Relaxed structures: CoF2

One point defect at a time was put into CoF2: Co vacancy; F interstitial. The perfect cell has 24 atoms. Its lattice was held, and the atoms relaxed.

A neutral Co vacancy in CoF2 (P42/mnm), 24-atom cell, spin-polarized, relaxed in PBEsol (VASP):
23
Lattice="-4.608 4.608 0 -4.608 -4.608 0 4.608 0 6.3739" pbc="T T T"
F -3.143 -3.143 0.148
F -1.472 -1.472 0.148
Co -2.307 -2.308 1.55
F -3.674 -0.94 1.599
F -5.549 0.933 1.599
Co -2.307 2.3 1.629
F -0.999 0.992 1.768
F -3.616 3.609 1.768
F -3.183 -3.183 3.011
F -1.432 -1.432 3.011
Co -0.003 -0.004 3.051
Co -4.611 -0.004 3.257
F -3.21 1.397 3.268
F -1.404 3.203 3.268
F -0.998 -3.617 4.57
F -3.617 -0.998 4.57
Co -2.307 -2.308 4.736
F 0.887 -0.895 4.75
F -0.894 0.887 4.75
Co -2.307 2.3 4.89
F -1.399 -1.4 6.362
Co -0.003 -0.004 6.36
F 1.393 1.392 6.362

A neutral F interstitial in CoF2 (P42/mnm), 24-atom cell, spin-polarized, relaxed in PBEsol (VASP):
{"group": "I-4", "cell": {"a": 6.517, "c": 12.748}, "sites": [["Co", "8g", 0.2287, 0.7698, 0.0556], ["Co", "8g", 0.2309, 0.7683, 0.3106], ["F", "2a", 0, 0, 0], ["F", "8g", 0.0378, 0.7536, 0.1843], ["F", "8g", 0.0472, 0.7483, 0.4365], ["F", "8g", 0.0659, 0.6825, 0.9265], ["F", "8g", 0.0739, 0.7612, 0.6889]]}
